Relaxed structures: WMo3

Films of WMo3 with (110) faces were cut to different thicknesses. Each has the bulk's composition, and bare surfaces. The in-plane lattice was held at the bulk's, and all atoms relaxed.

The (110) surface of WMo3 (Fm-3m), 4.4 Å film, relaxed in r2SCAN:
8
Lattice="4.462 0 0 0 6.3103 0 0 0 15.2191" pbc="T T F"
Mo 2.231 0 6.625
Mo 0 1.595 6.579
W 2.231 3.155 6.639
Mo 0 4.715 6.579
W 0 0 8.58
Mo 2.231 1.56 8.641
Mo 0 3.155 8.594
Mo 2.231 4.75 8.641

The (110) surface of WMo3 (Fm-3m), 4.4 Å film, relaxed in PBEsol:
8
Lattice="4.4358 0 0 0 6.2731 0 0 0 15.2191" pbc="T T F"
Mo 2.218 0 6.631
Mo 0 1.584 6.583
W 2.218 3.137 6.64
Mo 0 4.689 6.583
W 0 0 8.579
Mo 2.218 1.552 8.636
Mo 0 3.137 8.588
Mo 2.218 4.721 8.636

The (110) surface of WMo3 (Fm-3m), 6.7 Å film, relaxed in r2SCAN:
12
Lattice="4.462 0 0 0 6.3103 0 0 0 17.4381" pbc="T T F"
Mo 2.231 0 6.577
Mo 0 1.587 6.558
W 2.231 3.155 6.593
Mo 0 4.723 6.558
W 0 0 8.719
Mo 2.231 1.584 8.719
Mo 0 3.155 8.719
Mo 2.231 4.726 8.719
W 2.231 3.155 10.845
Mo 2.231 0 10.861
Mo 0 1.587 10.88
Mo 0 4.723 10.88

The (110) surface of WMo3 (Fm-3m), 6.7 Å film, relaxed in PBEsol:
12
Lattice="4.4358 0 0 0 6.2731 0 0 0 17.4381" pbc="T T F"
Mo 2.218 0 6.601
Mo 0 1.575 6.565
W 2.218 3.137 6.596
Mo 0 4.698 6.565
W 0 0 8.719
Mo 2.218 1.581 8.719
Mo 0 3.137 8.719
Mo 2.218 4.692 8.719
Mo 2.218 0 10.837
W 2.218 3.137 10.842
Mo 0 1.575 10.873
Mo 0 4.698 10.873

The (110) surface of WMo3 (Fm-3m), 8.9 Å film, relaxed in r2SCAN:
16
Lattice="4.462 0 0 0 6.3103 0 0 0 19.6572" pbc="T T F"
Mo 0 1.588 6.537
Mo 0 4.722 6.537
Mo 2.231 0 6.585
W 2.231 3.155 6.603
W 0 0 8.696
Mo 2.231 1.581 8.708
Mo 0 3.155 8.711
Mo 2.231 4.73 8.708
Mo 2.231 0 10.946
Mo 0 1.575 10.949
Mo 0 4.736 10.949
W 2.231 3.155 10.962
W 0 0 13.055
Mo 2.231 1.567 13.12
Mo 0 3.155 13.072
Mo 2.231 4.743 13.12

The (110) surface of WMo3 (Fm-3m), 8.9 Å film, relaxed in PBEsol:
16
Lattice="4.4358 0 0 0 6.2731 0 0 0 19.6572" pbc="T T F"
Mo 2.218 0 6.614
Mo 0 1.579 6.555
W 2.218 3.137 6.624
Mo 0 4.694 6.555
W 0 0 8.707
Mo 2.218 1.571 8.718
Mo 0 3.137 8.718
Mo 2.218 4.702 8.718
Mo 2.218 0 10.939
Mo 0 1.565 10.94
Mo 0 4.708 10.94
W 2.218 3.137 10.95
W 0 0 13.033
Mo 0 3.137 13.044
Mo 2.218 1.557 13.102
Mo 2.218 4.716 13.102
